Relaxed structures: Nb3W3Mo2

Films of Nb3W3Mo2 were cut with (010) or (100) faces. Each has the bulk's composition, and bare surfaces. Indices refer to the conventional cell of the ordered crystal (Immm). On the tetragonal axes of the simpler crystal in which Nb and W aren't told apart, (010) is of the type {110} and (100) is of the type {110}. The in-plane lattice was held at the bulk's, and all atoms relaxed.

The (010) surface of Nb3W3Mo2 (Immm), 9.0 Å film, relaxed in r2SCAN:
32
Lattice="4.5236 0 0 0 12.8318 0 0 0 19.7659" pbc="T T F"
Nb 0 4.728 6.441
Nb 2.262 6.416 6.401
Nb 0 8.104 6.441
W 2.262 0 6.626
W 0 1.57 6.65
Mo 2.262 3.139 6.571
Mo 2.262 9.693 6.571
W 0 11.262 6.65
W 0 6.416 8.634
Mo 0 3.206 8.735
W 2.262 4.796 8.657
W 2.262 8.036 8.657
Mo 0 9.626 8.735
Nb 0 0 8.845
Nb 2.262 1.622 8.814
Nb 2.262 11.21 8.814
Nb 2.262 6.416 10.921
Mo 2.262 3.21 11.031
Nb 0 4.794 10.952
Nb 0 8.038 10.952
Mo 2.262 9.622 11.031
W 2.262 0 11.132
W 0 1.62 11.109
W 0 11.212 11.109
W 2.262 4.846 13.116
W 0 6.416 13.14
W 2.262 7.986 13.116
Mo 0 3.277 13.195
Mo 0 9.555 13.195
Nb 2.262 1.688 13.325
Nb 2.262 11.144 13.325
Nb 0 0 13.365

The (010) surface of Nb3W3Mo2 (Immm), 9.0 Å film, relaxed in PBEsol:
32
Lattice="4.4963 0 0 0 12.7432 0 0 0 19.7659" pbc="T T F"
Nb 2.248 6.372 6.448
Nb 0 4.696 6.48
Nb 0 8.047 6.48
W 2.248 0 6.638
Mo 2.248 3.119 6.601
Mo 2.248 9.624 6.601
W 0 1.562 6.662
W 0 11.181 6.662
Mo 0 3.184 8.747
W 2.248 4.765 8.68
W 0 6.372 8.658
W 2.248 7.978 8.68
Mo 0 9.559 8.747
Nb 0 0 8.84
Nb 2.248 1.609 8.814
Nb 2.248 11.134 8.814
Nb 2.248 6.372 10.925
Mo 2.248 3.187 11.019
Nb 0 4.763 10.952
Nb 0 7.98 10.952
Mo 2.248 9.556 11.019
W 2.248 0 11.108
W 0 1.606 11.086
W 0 11.137 11.086
W 2.248 4.81 13.104
W 0 6.372 13.128
W 2.248 7.933 13.104
Mo 0 3.252 13.165
Mo 0 9.491 13.165
Nb 0 0 13.318
Nb 2.248 1.675 13.286
Nb 2.248 11.068 13.286

The (010) surface of Nb3W3Mo2 (Immm), 9.0 Å film, relaxed in r2SCAN+D3(BJ)-ATM:
32
Lattice="4.513 0 0 0 12.8013 0 0 0 19.7659" pbc="T T F"
Nb 0 4.719 6.448
Nb 2.257 6.401 6.406
Nb 0 8.083 6.448
W 2.257 0 6.627
Mo 2.257 3.131 6.574
Mo 2.257 9.67 6.574
W 0 1.568 6.652
W 0 11.234 6.652
W 0 6.401 8.64
Mo 0 3.198 8.739
W 2.257 4.785 8.662
W 2.257 8.016 8.662
Mo 0 9.603 8.739
Nb 0 0 8.845
Nb 2.257 1.618 8.816
Nb 2.257 11.183 8.816
Nb 2.257 6.401 10.92
Mo 2.257 3.202 11.027
Nb 0 4.783 10.95
Nb 0 8.019 10.95
Mo 2.257 9.599 11.027
W 2.257 0 11.126
W 0 1.616 11.104
W 0 11.186 11.104
W 2.257 4.833 13.114
W 0 6.401 13.139
W 2.257 7.968 13.114
Mo 0 3.269 13.192
Mo 0 9.532 13.192
Nb 2.257 1.682 13.318
Nb 2.257 11.119 13.318
Nb 0 0 13.36

The (100) surface of Nb3W3Mo2 (Immm), 9.0 Å film, relaxed in r2SCAN:
32
Lattice="12.8318 0 0 0 4.5411 0 0 0 19.7443" pbc="T T F"
Nb 6.416 2.271 6.413
Nb 1.633 0 6.459
Nb 11.198 0 6.459
W 4.787 0 6.624
W 8.044 0 6.624
W 0 2.271 6.606
Mo 3.246 2.271 6.566
Mo 9.585 2.271 6.566
Nb 0 0 8.734
Mo 3.201 0 8.731
W 6.416 0 8.732
Mo 9.631 0 8.731
W 1.626 2.271 8.709
W 11.206 2.271 8.709
Nb 4.797 2.271 8.751
Nb 8.035 2.271 8.751
Nb 1.619 0 10.994
W 4.79 0 11.035
W 8.041 0 11.035
Nb 11.213 0 10.994
W 0 2.271 11.013
Mo 3.215 2.271 11.013
Nb 6.416 2.271 11.01
Mo 9.617 2.271 11.013
W 6.416 0 13.138
W 1.629 2.271 13.12
W 11.203 2.271 13.12
Mo 3.17 0 13.178
Mo 9.662 0 13.178
Nb 0 0 13.332
Nb 4.782 2.271 13.286
Nb 8.049 2.271 13.286

The (100) surface of Nb3W3Mo2 (Immm), 9.0 Å film, relaxed in PBEsol:
32
Lattice="12.7432 0 0 0 4.5107 0 0 0 19.7443" pbc="T T F"
Nb 6.372 2.255 6.449
Nb 1.621 0 6.49
Nb 11.122 0 6.49
W 4.754 0 6.638
W 7.989 0 6.638
W 0 2.255 6.618
Mo 3.223 2.255 6.592
Mo 9.52 2.255 6.592
Nb 0 0 8.743
Mo 3.18 0 8.741
W 6.372 0 8.741
Mo 9.564 0 8.741
W 1.613 2.255 8.72
W 11.13 2.255 8.72
Nb 4.765 2.255 8.76
Nb 7.978 2.255 8.76
Nb 1.606 0 10.985
W 4.759 0 11.024
W 7.984 0 11.024
Nb 11.137 0 10.985
W 0 2.255 11.003
Mo 3.192 2.255 11.003
Nb 6.372 2.255 11.001
Mo 9.551 2.255 11.003
W 6.372 0 13.126
W 1.617 2.255 13.106
W 11.126 2.255 13.106
Mo 3.149 0 13.153
Mo 9.595 0 13.153
Nb 0 0 13.296
Nb 4.751 2.255 13.254
Nb 7.993 2.255 13.254

The (100) surface of Nb3W3Mo2 (Immm), 9.0 Å film, relaxed in r2SCAN+D3(BJ)-ATM:
32
Lattice="12.8013 0 0 0 4.5302 0 0 0 19.7443" pbc="T T F"
Nb 6.401 2.265 6.417
Nb 1.629 0 6.463
Nb 11.172 0 6.463
W 4.776 0 6.626
W 8.025 0 6.626
W 0 2.265 6.608
Mo 3.238 2.265 6.569
Mo 9.563 2.265 6.569
Nb 0 0 8.737
Mo 3.193 0 8.734
W 6.401 0 8.735
Mo 9.608 0 8.734
W 1.621 2.265 8.713
W 11.18 2.265 8.713
Nb 4.786 2.265 8.753
Nb 8.016 2.265 8.753
Nb 1.615 0 10.991
W 4.779 0 11.031
W 8.022 0 11.031
Nb 11.186 0 10.991
W 0 2.265 11.01
Mo 3.207 2.265 11.01
Nb 6.401 2.265 11.007
Mo 9.594 2.265 11.01
W 6.401 0 13.137
W 1.625 2.265 13.118
W 11.177 2.265 13.118
Mo 3.163 0 13.175
Mo 9.639 0 13.175
Nb 0 0 13.327
Nb 4.772 2.265 13.281
Nb 8.03 2.265 13.281
